Crystal record: Ca4MnFeN4 (Cm)

Ca4MnFeN4 was modelled from Ca2FeN2 (C2/m) by replacing 50% of the Fe by Mn in an ordered pattern.

How was it computed?
Structure relaxed by PBEsol in our DFT code. Also run on that structure: r2SCAN+SOC (VASP).

Computing times, on virtual CPUs of a shared AMD EPYC server
Method | k-points | One run
PBEsol (our DFT code) | 7×7×5 | 3.1 min on 1 CPU
r2SCAN (our DFT code) | 7×7×5 | 2.9 min on 1 CPU
r2SCAN+SOC (VASP) | 7×7×5 | not given
HSE06 (our DFT code) | 7×7×5 | 2.5 min on 8 CPUs
One run is the wall time to compute the 10-atom cell from scratch, at fixed geometry with those k-points, plus any analysis of its bands, orbitals and charges, which differs between methods.

The formation energy's elemental references include antiferromagnetic fcc Mn. Bulk Ca4MnFeN4 was computed with parallel spins. At its relaxed geometry under PBEsol, the lower of two antiparallel starts ends about 100 meV per magnetic atom lower, so the moment, gap and stability given are not the ground state's.

Where are the atoms?
data_Ca4MnFeN4
_symmetry_space_group_name_H-M 'Cm'
_symmetry_Int_Tables_number 8
_cell_length_a 10.677
_cell_length_b 4.926
_cell_length_c 6.545
_cell_angle_alpha 90
_cell_angle_beta 120.72
_cell_angle_gamma 90
loop_
_atom_site_label
_atom_site_fract_x
_atom_site_fract_y
_atom_site_fract_z
N1 0.1931 0 0.1248
N2 0.8121 0 0.8852
N3 0.4803 0 0.693
N4 0.5136 0 0.2979
Ca1 0.0343 0 0.2709
Ca2 0.9616 0 0.7263
Ca3 0.3174 0 0.8895
Ca4 0.6817 0 0.1085
Mn1 0.3754 0 0.3755
Fe1 0.6305 0 0.6285

What does the calculation predict?
Property | Method and value
Formation energy (eV/atom) | PBEsol gives −0.839
Spin moment per atom (μB) | PBEsol gives 0.29, r2SCAN+SOC gives 0.50
Volume per atom (Å³) | PBEsol gives 14.80
Bulk modulus (GPa) | PBEsol gives 84

It has no band gap in PBEsol. r2SCAN in our DFT code disagrees on the band gap, giving 0.26 eV. Local-orbital LDA in the program CP2K has no result, as it didn't converge within the allowed steps. PBEsol+DMFT in the program w2dynamics has no result, as its moments came out too far above those with which the cell was relaxed.

What is known of its stability?
At 0 K, PBEsol finds no imaginary vibration at the zone centre.